Pb2InTaO6 (I4/m)

Pb2InTaO6 was modelled from Sr2GaTaO6 (I4/m) by replacing Ga by In, then replacing Sr by Pb.

How was it computed?
The geometry is from r2SCAN (VASP, 520 eV cutoff) under symmetry constraints. Single-point runs followed with the hybrid HSE06@PBE (GPAW). Values from PBEsol (VASP) follow a separate relaxation.

Computing times, on virtual CPUs of a shared Intel Xeon server
Method | k-points | One run
r2SCAN (VASP) | 6×6×6 | not given
PBEsol (VASP) | 6×6×6 | not given
LAK (VASP) | 6×6×6 | not given
HSE06@PBE (GPAW) | 3×3×3 | 2.7 min on 4 CPUs
One run is the wall time to compute the 10-atom cell from scratch, at fixed geometry with those k-points, plus any analysis of its bands, orbitals and charges, which differs between methods.

A machine-learned potential finds that this structure, once disturbed, distorts and gains at least 9 meV per atom. Spin-orbit coupling is left out of the properties listed below, though the crystal holds Pb.

Where are the atoms?
The crystal is tetragonal (I4/m). Its primitive cell in extended XYZ format, in Å:
10
Lattice="-2.8733 2.8733 4.1504 2.8733 -2.8733 4.1504 2.8733 2.8733 -4.1504" pbc="T T T"
O 1.08 1.674 4.15
O 1.199 3.953 0
O 1.674 -1.08 4.15
O 1.793 1.199 0
O 0 0 2.158
O 0 0 6.142
In 0 0 0
Pb 0 2.873 2.075
Pb 2.873 0 2.075
Ta 0 0 4.15

What is known of its stability?
At 0 K, the machine-learned potential MACE-MPA-0 finds it unstable, with imaginary vibration at the zone centre (down to 79i cm⁻¹).

What does the calculation predict?
Band gap (eV): r2SCAN gives 2.78, HSE06@PBE gives 3.37, PBEsol gives 2.23
Formation energy (eV/atom): r2SCAN gives −2.097, PBEsol gives −1.932
Volume per atom (Å³): r2SCAN gives 13.71, PBEsol gives 13.56
Harmonic-mean electron mass (m_e): r2SCAN gives 0.319, PBEsol gives 0.302
Harmonic-mean hole mass (m_e): r2SCAN gives 1.00, PBEsol gives 0.94

In r2SCAN the gap is indirect; the valence edge is mainly O p and Pb s; the conduction edge is mainly Pb p.